Trigonal Sb2SSe2 from first principles

The starting structure is a calculated one from the Alexandria database (agm002183438).

We optimised the atoms and lattice with plane-wave r2SCAN+D3(BJ) in our DFT code, keeping the symmetry. We then ran G0W0@r2SCAN (VASP) on the result. For comparison we relaxed it with rVV10 (our DFT code).

Computing times, on virtual CPUs of a shared AMD EPYC server
Method | k-points | One run
r2SCAN+D3(BJ) (our DFT code) | 11×11×11 | 2.7 min on 1 CPU
r2SCAN+D3(BJ) (VASP) | 11×11×11 | not given
rVV10 (our DFT code) | 11×11×11 | 2.1 min on 1 CPU
r2SCAN+rVV10 (VASP) | 11×11×11 | not given
r2SCAN-L (VASP) | 11×11×11 | not given
HSE12s (VASP) | 6×6×6 | not given
HSE06+D3(BJ) (VASP) | 6×6×6 | not given
G0W0@r2SCAN (VASP) | 5×5×5 | not given
evGW@r2SCAN (VASP) | 4×4×4 | not given
RPA@r2SCAN (VASP) | n/a | not given
One run is the wall time to compute the 5-atom cell from scratch, at fixed geometry with those k-points, plus any analysis of its bands, orbitals and charges, which differs between methods. The RPA's time for a cell covers about twenty starts of its program, on the primitive cell and several k-meshes, which count as one run.

The G0W0@r2SCAN gap is rough, as its basis and k-mesh aren't fully converged. Spin-orbit coupling is left out of the properties listed below, though the crystal holds Sb. The formation energy's elemental references include the S8 molecule.

The crystal is trigonal (R3m). Its primitive cell in extended XYZ format, in Å:
5
Lattice="1.99 3.4468 0 -1.99 3.4468 0 0 -2.2979 9.5225" pbc="T T T"
S 0 0 5.069
Se 0 2.298 7.854
Se 0 2.298 1.807
Sb 0 4.596 9.415
Sb 0 4.596 3.692

The RPA's numerical error is about 5 meV per atom in a crystal with a clear gap and 15 in one without, or at times three times that, so it doesn't resolve smaller differences. In RPA@r2SCAN (VASP), at the r2SCAN+D3(BJ) geometry, this crystal's formation energy from the elements is −0.247 eV/atom.

Property | r2SCAN+D3(BJ) | G0W0@r2SCAN | rVV10
Band gap (eV) | 0.53 | 0.67 | 0.28
Formation energy (eV/atom) | −0.274 | n/a | −0.280
Volume per atom (Å³) | 26.13 | n/a | 27.18
Harmonic-mean electron mass (m_e) | 0.221 | n/a | n/a
Harmonic-mean hole mass (m_e) | 0.70 | n/a | n/a

In r2SCAN+D3(BJ) the gap is direct; the valence edge is mainly Se p and S p. evGW@r2SCAN tends to overestimate gaps. The self-consistent evGW@r2SCAN in the program VASP gives a band gap of 0.67 eV.

A sample of this composition has been made, with a cell that fits Pnma (Moustafa et al., 2009).